Computed properties of CsRbCu4V2S8 (Pm)

This crystal was derived from RbCu2VS4 (Ama2) by replacing 50% of the Rb by Cs in an ordered pattern.

The DFT code relaxed the cell in HSE06, with the DFT code's soft PAW datasets, plane waves to 420 eV, Gaussian smearing of 0.02 eV, and energies, forces and stresses corrected to twice the k-points along each axis by r2SCAN's change. A copy was also relaxed with r2SCAN.

Computing times, on virtual CPUs of a shared Intel Xeon server
Method | k-points | One run
HSE06 | 2×3×3 | 2.3 min on 2 CPUs
r2SCAN | 3×5×5 | 2.6 min on 2 CPUs
r2SCAN+rVV10+SOC | 3×5×5 | 1.9 min on 8 CPUs
LC-ωPBE | 2×3×3 | 3.4 min on 2 CPUs
One run is the wall time to compute the 16-atom cell from scratch, at fixed geometry with those k-points, plus any analysis of its bands, orbitals and charges, which differs between methods. Semilocal runs correct the energies, forces and stresses of HSE06 and LC-ωPBE for a coarse k-mesh, and a single run's time leaves them out.

The formation energy's elemental references include the S8 molecule. The HSE06 k-mesh is coarse, which can put its gap about 0.05 eV off.

The crystal is monoclinic (Pm). Its primitive cell in POSCAR format:
CsRbCu4V2S8
1.0
7.5823 0 0
0 9.4504 2.6729
0 -9.4825 2.7833
S V Cu Cs Rb
8 2 4 1 1
Direct
0.25 0.8161 0.2055
0.75 0.2229 0.8326
0.25 0.0126 0.0289
0.75 0.0283 0.0125
0.0165 0.3674 0.5772
0.9829 0.5849 0.3763
0.4835 0.3674 0.5772
0.5171 0.5849 0.3763
0.25 0.1407 0.348
0.75 0.356 0.1491
0.9997 0.2629 0.2635
0.5003 0.2629 0.2635
0.25 0.6421 0.8455
0.75 0.8542 0.6504
0.25 0.1826 0.816
0.75 0.8259 0.1894

Property | HSE06 | r2SCAN
Band gap (eV) | 2.20 | 1.29
Formation energy (eV/atom) | −0.966 | −1.018
Volume per atom (Å³) | 24.48 | 23.62
Harmonic-mean electron mass (m_e) | n/a | 3.467

In HSE06 the gap is indirect. LC-ωPBE typically makes a semiconductor's gap 4.5 eV too wide. The hybrid LC-ωPBE in a DFT program disagrees on the band gap, giving 7.13 eV. The machine-learned potential PET-OMAD-S+D3(BJ) disagrees on the volume per atom, giving 20.74 Å³.

At 0 K, HSE06 finds no imaginary vibration at the zone centre.